Relaxed structures from a DFT study of interstitial Pt in Ga2O3 (C2/m)

They can include metastable forms and reference structures, such as a clean host or a free molecule. Learned potentials proposed many of the starting structures, and made any amorphous part.

A periodic cell (Ga64O96Pt, charge +2), relaxed in r2SCAN:
161
Lattice="0 -12.1589 0 10.8679 0 5.6456 -2.7772 -6.0795 11.2817" pbc="T T T"
Ga 0.488 -9.033 1.397
O -0.276 -4.497 1.398
O -0.259 -1.445 1.456
Ga 0.707 -12.065 1.591
Ga 0.716 -6.012 1.675
Ga 0.727 -2.981 1.691
O 4.048 -10.755 2.223
O 3.539 -4.616 2.195
O 3.549 -1.54 2.201
O 3.404 -8.023 2.324
Pt 2.402 -9.827 2.796
O 1.437 -11.602 3.265
O 0.733 -8.967 3.403
O 1.192 -6.057 3.443
O 1.202 -2.987 3.471
Ga 4.029 -4.6 3.972
Ga 4.017 -1.573 3.972
Ga 4.056 -7.666 4.055
O -1.037 -13.63 4.229
Ga 4.227 -10.708 4.241
O 5.021 -6.13 4.218
O 5.087 -12.28 4.344
O 5.022 -3.08 4.254
O 5.117 -9.128 4.368
Ga 6.996 -12.214 4.601
Ga 7.007 -9.12 4.601
Ga 6.938 -6.076 4.604
Ga 0.828 -4.556 4.593
Ga 6.943 -3.061 4.607
Ga 0.741 -7.51 4.654
Ga 0.781 -13.784 4.767
Ga 0.656 -10.614 4.774
O 2.672 -13.65 5.273
O 8.843 -12.178 5.294
O 8.842 -9.109 5.292
O 2.664 -7.631 5.29
O 8.814 -6.045 5.294
O 2.705 -4.563 5.289
O 8.853 -3.038 5.307
O 2.741 -10.66 5.425
O 0.617 -12.181 5.961
O 6.768 -10.65 6.008
O 0.623 -9.123 6.024
O 6.769 -7.581 6.006
O 0.642 -6.067 6.013
O 6.767 -4.551 5.988
O 0.651 -3.076 6.036
O 6.798 -1.546 6.001
Ga 2.567 -12.15 6.728
Ga 8.601 -10.637 6.699
Ga 2.536 -9.129 6.738
Ga 8.604 -7.539 6.702
Ga 2.544 -6.09 6.691
Ga 8.674 -4.529 6.686
Ga 2.566 -3.058 6.706
Ga 8.684 -1.512 6.69
O 10.491 -10.622 6.928
O 10.507 -7.458 6.948
O -1.675 -13.697 6.991
O -1.681 -10.652 7.023
O -1.695 -7.602 7.049
O 4.449 -6.082 6.993
O -1.701 -4.575 7.017
O 4.454 -3.025 7.014
O 4.465 -12.152 7.059
O 4.446 -9.119 7.063
Ga -0.712 -15.226 7.316
Ga 5.477 -13.674 7.31
Ga -0.713 -12.175 7.328
Ga 5.465 -10.63 7.35
Ga -0.719 -9.123 7.344
Ga 5.447 -7.594 7.327
Ga -0.702 -6.085 7.316
Ga 5.445 -4.556 7.302
O 2.169 -13.676 7.834
O 8.272 -12.162 7.846
O 8.317 -9.085 7.845
O 2.183 -4.569 7.833
O 2.118 -10.65 7.885
O 2.164 -7.601 7.851
O 8.273 -6.021 7.856
O 8.324 -3.011 7.854
O -0.156 -15.195 9.048
O 5.923 -13.675 9.087
O -0.204 -12.168 9.089
O 5.95 -10.638 9.111
O -0.211 -9.12 9.098
O 5.942 -7.599 9.09
O -0.196 -6.081 9.078
O 5.913 -4.557 9.073
Ga 2.681 -13.664 9.594
Ga 8.727 -12.16 9.614
Ga 2.663 -10.626 9.626
Ga 8.76 -9.08 9.625
Ga 2.67 -7.603 9.615
Ga 8.742 -6.02 9.625
Ga 2.692 -4.563 9.584
Ga 8.801 -3.008 9.62
O 3.651 -15.189 9.898
O 3.647 -12.146 9.932
O 9.708 -10.644 9.918
O 3.662 -9.118 9.912
O 3.664 -6.086 9.883
O 9.793 -4.529 9.916
O 9.707 -7.538 9.97
Ga -0.571 -16.71 10.196
Ga 5.573 -15.2 10.233
Ga -0.604 -13.69 10.201
Ga -0.59 -10.633 10.234
Ga -0.567 -7.595 10.236
Ga 5.565 -6.08 10.24
Ga 5.562 -12.162 10.252
Ga 5.569 -9.118 10.255
O 1.348 -16.708 10.897
O 7.465 -15.185 10.921
O 1.347 -13.665 10.949
O 7.445 -12.169 10.948
O 1.311 -10.63 10.918
O 1.327 -7.613 10.918
O 7.433 -6.066 10.946
O 7.448 -9.131 10.954
O -0.801 -15.173 11.502
O 5.4 -13.668 11.627
O -0.735 -9.115 11.647
O 5.403 -7.625 11.633
O -0.685 -6.036 11.635
O 5.392 -4.559 11.623
O -0.716 -12.192 11.658
O 5.37 -10.658 11.656
Ga 1.356 -15.216 12.135
Ga 1.162 -12.103 12.221
Ga 7.278 -13.682 12.322
Ga 7.262 -10.642 12.343
Ga 1.14 -9.137 12.338
Ga 7.272 -7.608 12.337
Ga 1.229 -6.165 12.279
Ga 7.263 -4.572 12.324
O 3.164 -15.193 12.64
O 3.13 -6.142 12.606
O 3.006 -12.214 12.705
O 3.04 -9.151 12.661
Ga 4.087 -16.764 12.959
Ga 4.123 -13.672 12.967
Ga 4.029 -10.674 12.953
Ga 4.092 -7.661 12.952
O 6.887 -15.206 13.465
O 6.915 -12.168 13.487
O 6.928 -9.127 13.506
O 6.892 -6.09 13.491
O 4.521 -16.751 14.739
O 4.565 -13.673 14.738
O 4.515 -10.657 14.719
O 4.556 -7.647 14.722
Ga 7.364 -15.214 15.229
Ga 7.358 -12.166 15.266
Ga 7.401 -9.128 15.277
Ga 7.388 -6.092 15.254
O 8.385 -16.724 15.512
O 8.364 -13.69 15.512
O 8.387 -10.661 15.563
O 8.392 -7.601 15.593

A periodic cell (Ga64O96Pt), relaxed in r2SCAN:
161
Lattice="0 -12.1589 0 10.8679 0 5.6456 -2.7772 -6.0795 11.2817" pbc="T T T"
O -0.288 -4.542 1.379
O -0.272 -1.478 1.378
Ga 0.557 -9.09 1.458
Ga 0.747 -12.113 1.692
Ga 0.731 -6.05 1.657
Ga 0.699 -3.013 1.661
O 3.677 -7.476 2.15
O 3.56 -4.535 2.213
O 3.577 -1.527 2.207
O 4.17 -10.848 2.257
Pt 2.497 -9.913 2.719
O 0.805 -9.075 3.432
O 1.176 -6.089 3.436
O 1.18 -3.046 3.431
O 1.066 -12.197 3.504
Ga 4.013 -7.65 3.947
Ga 4.05 -4.591 3.98
Ga 4.026 -1.557 3.984
Ga 4.199 -10.695 4.236
O 5.025 -6.119 4.275
O 5.039 -3.066 4.27
O 5.085 -12.267 4.407
O 5.092 -9.099 4.356
Ga 0.792 -13.718 4.62
Ga 6.988 -12.194 4.597
Ga 6.986 -9.112 4.59
Ga 0.766 -7.561 4.641
Ga 6.927 -6.078 4.606
Ga 0.821 -4.562 4.578
Ga 6.945 -3.052 4.619
Ga 0.722 -10.697 4.708
O 2.693 -13.688 5.293
O 8.833 -12.161 5.283
O 8.843 -9.116 5.283
O 2.674 -7.634 5.269
O 8.817 -6.062 5.293
O 2.704 -4.574 5.28
O 8.847 -3.039 5.302
O 2.716 -10.69 5.432
O 0.624 -12.182 6.043
O 6.774 -10.642 6.008
O 0.628 -9.141 6.012
O 6.782 -7.595 6.008
O 0.642 -6.077 6.003
O 6.77 -4.56 6.003
O 0.646 -3.054 5.981
O 6.803 -1.545 6.014
Ga 2.525 -12.166 6.746
Ga 8.629 -10.652 6.695
Ga 2.524 -9.141 6.723
Ga 8.632 -7.571 6.695
Ga 2.542 -6.087 6.674
Ga 8.67 -4.555 6.689
Ga 2.543 -3.045 6.674
Ga 8.687 -1.526 6.697
O -1.704 -13.678 7.017
O 10.521 -10.667 6.959
O -1.698 -10.627 7.034
O -1.684 -7.588 7.037
O 10.535 -7.522 6.97
O 4.443 -6.083 7.008
O -1.704 -4.558 7.009
O 4.448 -3.035 7.016
O 4.448 -12.157 7.078
O 4.44 -9.13 7.053
Ga -0.702 -15.199 7.269
Ga 5.461 -13.679 7.308
Ga -0.725 -12.156 7.322
Ga 5.459 -10.64 7.341
Ga -0.702 -9.113 7.331
Ga 5.438 -7.602 7.304
Ga -0.695 -6.063 7.312
Ga 5.438 -4.56 7.309
O 2.173 -13.694 7.844
O 8.283 -12.173 7.848
O 8.329 -9.111 7.846
O 2.167 -7.602 7.837
O 2.173 -4.563 7.825
O 8.314 -3.043 7.849
O 2.138 -10.639 7.907
O 8.283 -6.059 7.854
O -0.18 -15.179 9.016
O 5.929 -13.683 9.085
O -0.213 -12.125 9.075
O 5.956 -10.634 9.098
O -0.217 -9.102 9.094
O 5.928 -7.589 9.075
O -0.201 -6.064 9.082
O 5.921 -4.558 9.079
Ga 2.682 -13.669 9.6
Ga 8.751 -12.191 9.619
Ga 8.79 -9.119 9.623
Ga 2.672 -7.599 9.602
Ga 8.748 -6.063 9.625
Ga 2.65 -4.547 9.593
Ga 8.76 -3.058 9.625
Ga 2.67 -10.627 9.65
O 3.657 -15.197 9.884
O 9.749 -13.704 9.932
O 3.667 -12.149 9.909
O 3.67 -9.109 9.914
O 3.65 -6.068 9.855
O 9.776 -4.565 9.911
O 9.717 -10.67 9.952
O 9.731 -7.573 9.953
Ga -0.559 -16.681 10.204
Ga 5.556 -15.203 10.246
Ga -0.581 -13.648 10.175
Ga 5.57 -12.161 10.243
Ga -0.586 -10.617 10.246
Ga 5.582 -9.108 10.239
Ga -0.577 -7.581 10.245
Ga 5.547 -6.071 10.244
O 1.323 -16.672 10.922
O 7.435 -15.209 10.936
O 1.327 -13.638 10.879
O 7.44 -12.164 10.941
O 1.321 -10.611 10.936
O 7.462 -9.112 10.936
O 1.329 -7.61 10.907
O 7.429 -6.065 10.94
O -0.816 -15.121 11.462
O 5.395 -13.669 11.63
O -0.732 -12.13 11.62
O 5.402 -10.623 11.634
O -0.737 -9.098 11.639
O 5.419 -7.613 11.623
O 5.361 -4.556 11.64
O -0.694 -6.053 11.652
Ga 1.224 -15.089 12.224
Ga 7.263 -13.672 12.329
Ga 1.183 -12.083 12.295
Ga 7.272 -10.627 12.326
Ga 1.156 -9.116 12.343
Ga 7.286 -7.593 12.326
Ga 1.235 -6.153 12.263
Ga 7.244 -4.559 12.334
O 3.158 -6.158 12.532
O 3.1 -15.146 12.607
O 3.096 -12.124 12.635
O 3.07 -9.125 12.663
Ga 3.982 -16.728 12.942
Ga 4.085 -13.642 12.954
Ga 4.09 -10.624 12.959
Ga 4.117 -7.641 12.954
O 6.887 -15.193 13.48
O 6.895 -12.144 13.482
O 6.911 -9.106 13.492
O 6.904 -6.08 13.494
O 4.48 -16.737 14.715
O 4.551 -13.665 14.725
O 4.538 -10.641 14.736
O 4.559 -7.63 14.729
Ga 7.39 -15.182 15.237
Ga 7.358 -12.134 15.257
Ga 7.388 -9.1 15.264
Ga 7.395 -6.063 15.263
O 8.393 -16.702 15.521
O 8.368 -13.649 15.503
O 8.377 -10.625 15.548
O 8.39 -7.582 15.557

A periodic cell (Ga64O96Pt, charge +1, atomic moments summing to 0.9 μB), relaxed in r2SCAN:
161
Lattice="0 -12.1589 0 10.8679 0 5.6456 -2.7772 -6.0795 11.2817" pbc="T T T"
Ga 0.512 -9.075 1.418
O -0.296 -4.535 1.382
O -0.287 -1.491 1.39
Ga 0.703 -12.125 1.647
Ga 0.711 -6.042 1.667
Ga 0.701 -3.017 1.66
O 4.062 -10.749 2.214
O 3.586 -7.691 2.193
O 3.548 -4.59 2.213
O 3.571 -1.535 2.201
Pt 2.382 -9.871 2.812
O 1.159 -12.069 3.45
O 0.696 -9.014 3.429
O 1.169 -6.067 3.441
O 1.192 -3.011 3.429
Ga 4.039 -7.635 3.999
Ga 4.039 -4.584 3.982
Ga 4.029 -1.559 3.975
Ga 4.226 -10.687 4.227
O 5.091 -12.259 4.343
O 5.103 -9.099 4.338
O 5.028 -6.109 4.254
O 5.036 -3.067 4.261
Ga 0.818 -13.675 4.603
Ga 6.994 -12.202 4.594
Ga 6.998 -9.112 4.595
Ga 6.938 -6.072 4.6
Ga 0.817 -4.533 4.582
Ga 6.948 -3.056 4.605
Ga 0.735 -7.523 4.653
Ga 0.662 -10.654 4.756
O 2.693 -13.664 5.28
O 8.836 -12.17 5.287
O 8.844 -9.117 5.288
O 2.662 -7.631 5.266
O 8.816 -6.057 5.29
O 2.697 -4.566 5.28
O 8.844 -3.044 5.297
O 2.73 -10.674 5.407
O 0.623 -12.168 6.022
O 6.764 -10.644 6.002
O 0.624 -9.13 6.024
O 6.771 -7.591 6.003
O 0.637 -6.065 6.009
O 6.764 -4.557 5.993
O 0.647 -3.032 5.976
O 6.791 -1.544 6
Ga 2.537 -12.161 6.733
Ga 8.609 -10.649 6.695
Ga 2.528 -9.133 6.725
Ga 8.612 -7.559 6.696
Ga 2.535 -6.082 6.679
Ga 8.66 -4.546 6.686
Ga 2.537 -3.039 6.671
Ga 8.67 -1.529 6.69
O -1.695 -13.687 7.009
O 4.453 -12.156 7.05
O 10.505 -10.662 6.955
O -1.693 -10.64 7.037
O 4.442 -9.125 7.039
O 10.515 -7.501 6.951
O 4.438 -6.081 6.998
O -1.697 -4.559 7.013
O 4.44 -3.032 7.009
O -1.69 -7.596 7.05
Ga -0.692 -15.203 7.277
Ga 5.457 -13.68 7.303
Ga -0.722 -12.168 7.33
Ga 5.454 -10.638 7.342
Ga -0.712 -9.119 7.345
Ga 5.435 -7.597 7.31
Ga -0.702 -6.071 7.318
Ga 5.435 -4.556 7.301
O 2.167 -13.686 7.838
O 8.272 -12.172 7.842
O 8.324 -9.102 7.845
O 2.167 -7.599 7.839
O 2.168 -4.558 7.822
O 2.144 -10.643 7.891
O 8.271 -6.045 7.852
O 8.309 -3.033 7.853
O -0.183 -15.195 9.033
O 5.923 -13.679 9.079
O -0.206 -12.152 9.085
O 5.95 -10.637 9.099
O -0.206 -9.121 9.101
O 5.927 -7.599 9.078
O -0.205 -6.08 9.085
O 5.914 -4.561 9.071
Ga 2.685 -13.669 9.593
Ga 8.728 -12.177 9.614
Ga 2.655 -10.635 9.647
Ga 8.773 -9.093 9.625
Ga 2.665 -7.608 9.606
Ga 8.734 -6.033 9.622
Ga 2.675 -4.56 9.577
Ga 8.785 -3.024 9.623
O 3.656 -15.198 9.886
O 9.787 -13.66 9.898
O 3.658 -12.151 9.915
O 3.66 -9.12 9.911
O 3.654 -6.083 9.871
O 9.779 -4.542 9.909
O 9.69 -10.658 9.951
O 9.7 -7.543 9.976
Ga -0.567 -16.705 10.2
Ga 5.566 -15.202 10.234
Ga -0.577 -13.677 10.191
Ga 5.564 -12.162 10.242
Ga 5.571 -9.117 10.245
Ga -0.572 -7.598 10.244
Ga 5.554 -6.079 10.238
Ga -0.575 -10.64 10.252
O 1.339 -16.707 10.899
O 7.449 -15.196 10.926
O 1.339 -13.67 10.901
O 7.434 -12.167 10.946
O 1.315 -10.647 10.946
O 7.447 -9.12 10.945
O 1.325 -7.614 10.914
O 7.426 -6.066 10.944
O -0.773 -15.164 11.514
O 5.399 -13.671 11.624
O -0.73 -12.176 11.645
O 5.382 -10.643 11.644
O -0.734 -9.114 11.644
O 5.406 -7.616 11.627
O 5.383 -4.561 11.625
O -0.698 -6.047 11.66
Ga 1.309 -15.183 12.162
Ga 7.268 -13.677 12.328
Ga 1.145 -12.163 12.319
Ga 7.265 -10.636 12.337
Ga 1.146 -9.147 12.341
Ga 7.277 -7.601 12.333
Ga 1.229 -6.158 12.271
Ga 7.259 -4.562 12.326
O 3.146 -15.179 12.615
O 3.134 -6.14 12.588
O 3.044 -12.18 12.671
O 3.052 -9.139 12.661
Ga 4.055 -16.748 12.946
Ga 4.047 -10.657 12.948
Ga 4.098 -7.649 12.949
Ga 4.106 -13.66 12.957
O 6.88 -15.201 13.471
O 6.907 -12.159 13.492
O 6.918 -9.118 13.5
O 6.904 -6.081 13.493
O 4.504 -16.739 14.726
O 4.559 -13.668 14.729
O 4.523 -10.648 14.719
O 4.559 -7.636 14.72
Ga 7.376 -15.201 15.229
Ga 7.372 -12.158 15.267
Ga 7.396 -9.124 15.27
Ga 7.395 -6.083 15.261
O 8.387 -16.714 15.532
O 8.375 -13.682 15.52
O 8.391 -10.648 15.561
O 8.393 -7.599 15.572

A periodic cell (Ga64O96Pt, charge +3, atomic moments summing to 1 μB), relaxed in r2SCAN:
161
Lattice="0 -12.1589 0 10.8679 0 5.6456 -2.7772 -6.0795 11.2817" pbc="T T T"
O -0.285 -4.577 1.382
O -0.327 -10.649 1.453
Ga 0.729 -6.104 1.64
Ga 0.726 -3.05 1.648
Pt 1.688 -10.623 1.822
O 3.639 -10.622 2.221
O 3.589 -7.615 2.171
O 3.525 -4.555 2.203
O 3.585 -1.488 2.172
Ga -0.342 -12.352 2.334
Ga -0.383 -8.939 2.348
O 1.1 -9.304 3.394
O 1.134 -6.153 3.434
O 1.148 -3.033 3.435
O 1.032 -12.167 3.529
Ga 4.033 -7.602 3.939
Ga 4.016 -1.531 3.949
Ga 4.013 -4.566 3.97
Ga 4.069 -10.645 4.068
O 5.022 -12.178 4.278
O 5.026 -9.115 4.283
O 5.007 -6.083 4.266
O 5.004 -3.047 4.265
Ga 6.918 -12.183 4.564
Ga 6.922 -9.108 4.561
Ga 6.904 -6.055 4.561
Ga 0.808 -4.581 4.569
Ga 6.901 -3.069 4.569
Ga 0.826 -13.745 4.696
Ga 0.84 -7.576 4.702
Ga 0.732 -10.689 4.805
O 2.7 -13.674 5.285
O 8.817 -12.167 5.28
O 2.669 -10.658 5.293
O 8.815 -9.125 5.281
O 2.697 -7.648 5.263
O 8.799 -6.05 5.256
O 2.676 -4.581 5.275
O 8.798 -3.081 5.262
O 6.749 -10.65 6.033
O 0.606 -9.121 5.992
O 6.749 -7.628 5.998
O 0.628 -6.097 5.992
O 6.765 -4.572 5.978
O 0.631 -3.058 5.984
O 6.75 -1.507 6.004
O 0.61 -12.187 6.063
Ga 8.591 -10.656 6.533
Ga 8.589 -7.501 6.563
Ga 8.586 -1.642 6.588
Ga 2.541 -12.178 6.72
Ga 2.546 -9.129 6.706
Ga 2.547 -6.075 6.688
Ga 8.665 -4.574 6.685
Ga 2.546 -3.064 6.691
O -1.708 -13.676 6.946
O -1.688 -7.606 6.94
O 10.506 -7.537 6.882
O 10.503 -1.617 6.895
O 4.439 -12.162 7.034
O -1.722 -10.642 6.997
O 4.438 -9.135 7.032
O 4.446 -6.09 7.019
O -1.685 -4.564 7.015
O 4.449 -3.057 7.019
Ga -0.71 -15.19 7.287
Ga 5.42 -13.692 7.328
Ga -0.731 -9.125 7.335
Ga 5.425 -7.609 7.326
Ga -0.706 -6.088 7.312
Ga 5.459 -4.573 7.305
Ga -0.744 -12.166 7.361
Ga 5.419 -10.649 7.359
O 2.184 -13.701 7.828
O 2.153 -10.643 7.837
O 2.163 -7.602 7.816
O 8.267 -6.092 7.836
O 2.185 -4.572 7.839
O 8.252 -3.073 7.837
O 8.545 -12.18 7.87
O 8.521 -9.139 7.867
O -0.163 -15.165 9.019
O 5.985 -13.637 9.083
O -0.209 -12.153 9.095
O 6.018 -10.636 9.104
O -0.208 -9.121 9.077
O 5.981 -7.652 9.082
O -0.206 -6.093 9.074
O 5.946 -4.569 9.075
Ga 2.683 -13.677 9.586
Ga 2.607 -10.638 9.617
Ga 2.652 -7.596 9.583
Ga 8.787 -6.123 9.591
Ga 2.758 -4.56 9.586
Ga 8.764 -3.071 9.596
O 9.808 -7.748 9.722
O 9.765 -13.636 9.766
Ga 8.583 -12.184 9.763
Ga 8.563 -9.183 9.755
O -2.445 -16.707 9.941
O 3.71 -15.174 9.875
O 3.65 -12.135 9.865
O 9.685 -10.671 9.889
O 3.63 -9.128 9.872
O 3.7 -6.113 9.872
O 9.77 -4.593 9.893
Ga -0.479 -16.677 10.17
Ga 5.598 -15.195 10.228
Ga -0.561 -13.688 10.244
Ga -0.571 -10.636 10.245
Ga -0.574 -7.6 10.23
Ga 5.596 -6.095 10.226
Ga 5.505 -12.155 10.275
Ga 5.492 -9.121 10.278
O 1.464 -16.712 10.904
O 7.468 -15.188 10.934
O 1.367 -13.621 10.89
O 1.306 -10.622 10.94
O 1.315 -7.599 10.891
O 7.483 -6.125 10.924
O 7.348 -12.152 11.04
O 7.35 -9.132 11.044
O -0.582 -15.225 11.538
O 5.379 -13.69 11.641
O -0.728 -12.163 11.627
O -0.736 -9.088 11.621
O 5.381 -7.59 11.642
O 5.428 -4.571 11.622
O 5.341 -10.634 11.652
O -0.611 -5.878 11.659
Ga 1.26 -15.12 12.194
Ga 1.268 -6.12 12.216
Ga 1.142 -12.147 12.325
Ga 1.134 -9.114 12.334
Ga 7.29 -4.564 12.332
Ga 7.233 -13.703 12.392
Ga 7.196 -10.639 12.44
Ga 7.242 -7.579 12.387
O 3.04 -12.162 12.648
O 3.035 -9.1 12.64
O 3.1 -15.203 12.671
O 3.104 -6.069 12.673
Ga 4.112 -16.714 12.94
Ga 4.056 -13.661 12.95
Ga 3.996 -10.63 12.939
Ga 4.061 -7.609 12.953
O 6.901 -15.223 13.514
O 6.877 -12.173 13.538
O 6.888 -9.098 13.54
O 6.916 -6.062 13.514
O 4.509 -16.724 14.738
O 4.512 -13.666 14.726
O 4.497 -10.638 14.695
O 4.516 -7.62 14.729
Ga 7.426 -15.205 15.282
Ga 7.406 -12.157 15.288
Ga 7.401 -9.108 15.295
Ga 7.429 -6.054 15.285
O 8.407 -13.675 15.513
O 8.407 -7.587 15.538
O 8.393 -10.632 15.559

A periodic cell (Ga64O96Pt, charge +5, atomic moments summing to 0.9 μB), relaxed in r2SCAN:
161
Lattice="0 -12.1589 0 10.8679 0 5.6456 -2.7772 -6.0795 11.2817" pbc="T T T"
O -0.295 -10.637 1.293
O -0.305 -7.574 1.345
O -0.304 -1.541 1.344
O -0.297 -4.557 1.376
Ga 0.602 -12.174 1.75
Ga 0.603 -9.1 1.747
Ga 0.709 -6.067 1.665
Ga 0.712 -3.046 1.665
O 3.485 -10.636 2.22
O 3.53 -7.552 2.241
O 3.569 -4.558 2.206
O 3.53 -1.565 2.24
O 1.156 -6.089 3.443
O 1.154 -3.033 3.444
O 1.186 -12.151 3.466
O 1.186 -9.13 3.464
Ga 3.996 -10.638 4.005
Ga 4.036 -7.578 4.013
Ga 4.077 -4.559 3.967
Ga 4.037 -1.539 4.011
O 5 -12.158 4.236
O 5.001 -9.117 4.236
O 5.059 -6.082 4.268
O 5.059 -3.036 4.268
Ga 0.831 -13.671 4.609
Ga 0.81 -10.64 4.646
Ga 0.83 -7.61 4.607
Ga 6.967 -6.077 4.556
Ga 0.854 -4.562 4.586
Ga 6.966 -3.038 4.556
Ga 6.868 -12.181 4.66
Ga 6.868 -9.094 4.66
O 2.709 -13.675 5.312
O 8.793 -12.163 5.288
O 2.68 -10.641 5.324
O 8.792 -9.114 5.29
O 2.708 -7.608 5.312
O 8.846 -6.096 5.258
O 2.738 -4.561 5.265
O 8.845 -3.018 5.257
O 0.636 -12.183 6.031
O 6.744 -10.64 6.023
O 0.635 -9.104 6.029
O 6.773 -7.592 5.976
O 0.689 -6.086 5.998
O 6.801 -4.559 5.963
O 0.688 -3.038 6
O 6.772 -1.525 5.975
Ga 2.612 -6.106 6.628
Ga 8.671 -4.56 6.641
Ga 2.612 -3.019 6.629
Ga 2.514 -12.162 6.732
Ga 8.627 -10.638 6.702
Ga 2.514 -9.124 6.731
Ga 8.651 -7.589 6.68
Ga 8.651 -1.529 6.678
O 4.422 -12.164 7.019
O -1.715 -10.643 7.028
O 4.422 -9.118 7.019
O -1.724 -13.714 7.085
O -1.721 -7.573 7.082
O 4.48 -6.083 7.052
O -1.523 -4.564 7.125
O 4.481 -3.042 7.052
Ga -0.612 -15.136 7.288
Ga 5.443 -13.661 7.276
Ga -0.714 -12.157 7.31
Ga 5.404 -10.641 7.321
Ga -0.713 -9.131 7.31
Ga 5.445 -7.622 7.275
Ga -0.609 -6.152 7.287
Ga 5.485 -4.562 7.282
O 8.328 -12.168 7.844
O 8.326 -9.111 7.845
O 8.295 -6.07 7.823
O 2.293 -4.563 7.764
O 8.295 -3.05 7.82
O 2.183 -13.741 7.884
O 2.162 -10.642 7.88
O 2.178 -7.543 7.882
O 5.951 -13.635 9.046
O 5.952 -7.648 9.046
O -0.125 -15.351 9.119
O -0.201 -12.188 9.075
O 5.912 -10.642 9.082
O -0.2 -9.095 9.075
O -0.125 -5.935 9.117
Ga 1.221 -4.564 9.134
O 5.996 -4.564 9.067
Ga 8.877 -6.1 9.54
Ga 8.879 -3.026 9.537
Ga 2.658 -13.724 9.648
Ga 8.771 -12.154 9.623
Ga 2.67 -10.643 9.635
Ga 8.773 -9.133 9.623
Ga 2.659 -7.56 9.645
O 9.786 -13.66 9.944
O 3.643 -12.194 9.925
O 9.779 -10.643 9.912
O 3.644 -9.09 9.921
O 9.786 -7.625 9.943
O 3.71 -15.285 9.986
O 3.708 -5.996 9.985
O 9.776 -4.563 9.993
Ga 5.685 -15.147 10.109
Ga 5.68 -6.137 10.109
Ga 5.545 -12.139 10.232
Ga -0.545 -10.641 10.226
Ga 5.547 -9.143 10.233
Ga -0.56 -13.634 10.283
Ga -0.557 -7.644 10.278
Ga -0.995 -16.716 10.514
O 7.516 -15.212 10.903
O 1.302 -13.744 10.949
O 7.434 -12.171 10.934
O 1.324 -10.64 10.932
O 7.435 -9.114 10.934
O 1.302 -7.534 10.946
O 7.516 -6.077 10.907
O 1.392 -16.72 10.987
Pt 3.353 -4.56 11.285
O 5.402 -13.745 11.622
O -0.731 -12.166 11.635
O 5.38 -10.64 11.637
O -0.729 -9.109 11.634
O 5.401 -7.537 11.621
O 5.313 -4.561 11.582
O -0.812 -15.203 11.662
O -0.813 -6.066 11.665
Ga 7.695 -4.562 12.054
Ga 7.261 -13.635 12.29
Ga 1.158 -12.136 12.336
Ga 7.249 -10.639 12.343
Ga 1.158 -9.14 12.336
Ga 7.263 -7.646 12.286
Ga 1.024 -15.142 12.46
Ga 1.02 -6.132 12.459
O 2.997 -15.284 12.584
O 3.06 -12.19 12.648
O 3.06 -9.087 12.644
O 2.995 -5.994 12.582
Ga 4.045 -13.721 12.924
Ga 4.035 -10.637 12.934
Ga 4.046 -7.557 12.922
Ga 5.48 -16.719 13.435
O 6.827 -15.346 13.45
O 6.904 -12.185 13.493
O 6.905 -9.092 13.494
O 6.827 -5.931 13.45
O 4.526 -13.737 14.687
O 4.542 -10.637 14.689
O 4.521 -7.539 14.686
O 4.411 -16.717 14.807
Ga 7.31 -15.128 15.28
Ga 7.417 -12.15 15.259
Ga 7.418 -9.124 15.259
Ga 7.315 -6.144 15.281
O 8.224 -16.715 15.442
O 8.424 -13.707 15.486
O 8.419 -10.637 15.541
O 8.428 -7.566 15.484

A periodic cell (Ga32O48Pt, charge +4), relaxed in r2SCAN:
81
Lattice="7.5168 1.5199 -5.6385 -6.1282 7.5993 -0.0024 4.7396 7.5993 5.6432" pbc="T T T"
O 3.364 6.078 -5.295
Ga 5.421 3.027 -4.606
Ga 5.269 6.094 -4.567
O 7.249 3.064 -4.255
O 1.036 7.592 -4.284
Ga 2.013 6.07 -3.99
Ga 2.059 9.102 -3.997
Ga 8.174 4.628 -3.943
O 4.841 1.558 -3.476
O 4.792 4.499 -3.472
O 4.845 7.619 -3.492
O 2.502 6.056 -2.226
O 8.696 7.609 -2.24
O 2.555 9.099 -2.248
O 2.551 12.185 -2.183
O 2.608 3.062 -2.013
Ga 5.344 7.641 -1.755
Ga 5.375 4.571 -1.697
Ga -0.754 6.086 -1.672
Ga -0.735 9.139 -1.682
Ga 5.281 13.586 -1.707
O 0.25 4.556 -1.468
O 6.366 6.121 -1.454
O 6.423 9.229 -1.459
O 6.427 12.045 -1.459
O 0.234 7.603 -1.388
O 0.261 10.661 -1.408
Ga 2.202 10.619 -1.156
Ga 8.251 6.08 -1.073
Ga 2.141 7.599 -1.105
Ga 2.133 1.485 -1.03
Ga 2.114 4.619 -0.982
Ga 8.449 9.022 -1.018
O 4.072 4.589 -0.35
O -2.114 6.046 -0.404
O 4.093 7.611 -0.399
O -2.101 9.115 -0.42
O 10.245 9.151 -0.362
O 4.024 13.621 -0.344
O 4.065 10.677 -0.213
Ga 5.892 10.671 -0.245
O 2.095 9.117 0.24
O 8.02 10.637 0.233
O 1.926 3.071 0.349
O 1.973 6.124 0.348
O -4.189 7.577 0.278
O 8.145 7.595 0.317
O 1.89 12.065 0.43
Ga -2.326 7.554 0.893
Ga -2.346 10.65 0.876
Ga 3.851 6.088 1.019
Ga 3.987 9.023 0.951
Ga 3.755 12.17 1.069
Ga 3.897 15.187 1.063
O 5.752 6.227 1.313
O 5.932 9.314 1.267
O 5.898 12.01 1.289
O -0.35 4.622 1.367
O -0.439 7.696 1.394
O -0.216 10.522 1.428
Ga 0.622 6.186 1.643
Ga 6.829 7.687 1.633
Ga 0.484 12.302 1.664
Ga 1.614 9.893 1.775
Ga 7.244 10.737 1.909
O 3.631 4.511 2.141
O -2.597 9.126 2.075
O 3.537 7.633 2.177
O 3.527 13.663 2.192
O 3.344 10.553 2.264
Pt -0.778 9.096 2.75
O 1.136 9.16 3.43
O 1.121 12.125 3.384
O 1.101 15.198 3.397
Ga 4.064 7.539 3.942
Ga 4.041 10.619 4.025
O 5.013 9.094 4.184
O -1.165 13.564 4.216
Ga 0.737 13.671 4.546
Ga 0.876 10.75 4.696
O 2.698 10.614 5.318
